Relaxed structures: MnCo2Sn

In MnCo2Sn, one Mn atom in 8 was replaced by Mg, Zn or In. All runs used one cell of 32 atoms, in which the atoms and the lattice relaxed.

Mg substituting for Mn in MnCo2Sn (Fm-3m), 1 in 8, spin-polarized, relaxed in r2SCAN:
{"group": "Fm-3m", "cell": {"a": 11.933}, "sites": [["Co", "32f", 0.1251, 0.1251, 0.3749], ["Co", "32f", 0.1269, 0.1269, 0.1269], ["Mg", "4a", 0, 0, 0], ["Mn", "4b", 0, 0, 0.5], ["Mn", "24d", 0, 0.25, 0.25], ["Sn", "8c", 0.25, 0.25, 0.25], ["Sn", "24e", 0, 0, 0.2502]]}

Mg substituting for Mn in MnCo2Sn (Fm-3m), 1 in 8, spin-polarized, relaxed in PBEsol:
{"group": "Fm-3m", "cell": {"a": 11.827}, "sites": [["Co", "32f", 0.1251, 0.1251, 0.3749], ["Co", "32f", 0.1273, 0.1273, 0.1273], ["Mg", "4a", 0, 0, 0], ["Mn", "4b", 0, 0, 0.5], ["Mn", "24d", 0, 0.25, 0.25], ["Sn", "8c", 0.25, 0.25, 0.25], ["Sn", "24e", 0, 0, 0.2502]]}

Zn substituting for Mn in MnCo2Sn (Fm-3m), 1 in 8, spin-polarized, relaxed in r2SCAN:
{"group": "Fm-3m", "cell": {"a": 11.922}, "sites": [["Co", "32f", 0.1246, 0.1246, 0.1246], ["Co", "32f", 0.1251, 0.1251, 0.3749], ["Mn", "4b", 0, 0, 0.5], ["Mn", "24d", 0, 0.25, 0.25], ["Sn", "8c", 0.25, 0.25, 0.25], ["Sn", "24e", 0, 0, 0.2515], ["Zn", "4a", 0, 0, 0]]}

Zn substituting for Mn in MnCo2Sn (Fm-3m), 1 in 8, spin-polarized, relaxed in PBEsol:
{"group": "Fm-3m", "cell": {"a": 11.803}, "sites": [["Co", "32f", 0.1251, 0.1251, 0.3749], ["Co", "32f", 0.1257, 0.1257, 0.1257], ["Mn", "4b", 0, 0, 0.5], ["Mn", "24d", 0, 0.25, 0.25], ["Sn", "8c", 0.25, 0.25, 0.25], ["Sn", "24e", 0, 0, 0.2506], ["Zn", "4a", 0, 0, 0]]}

In substituting for Mn in MnCo2Sn (Fm-3m), 1 in 8, spin-polarized, relaxed in r2SCAN:
{"group": "Fm-3m", "cell": {"a": 11.983}, "sites": [["Co", "32f", 0.1255, 0.1255, 0.3745], ["Co", "32f", 0.1265, 0.1265, 0.1265], ["In", "4a", 0, 0, 0], ["Mn", "4b", 0, 0, 0.5], ["Mn", "24d", 0, 0.25, 0.25], ["Sn", "8c", 0.25, 0.25, 0.25], ["Sn", "24e", 0, 0, 0.2539]]}

In substituting for Mn in MnCo2Sn (Fm-3m), 1 in 8, spin-polarized, relaxed in PBEsol:
{"group": "Fm-3m", "cell": {"a": 11.872}, "sites": [["Co", "32f", 0.1256, 0.1256, 0.3744], ["Co", "32f", 0.127, 0.127, 0.127], ["In", "4a", 0, 0, 0], ["Mn", "4b", 0, 0, 0.5], ["Mn", "24d", 0, 0.25, 0.25], ["Sn", "8c", 0.25, 0.25, 0.25], ["Sn", "24e", 0, 0, 0.2538]]}
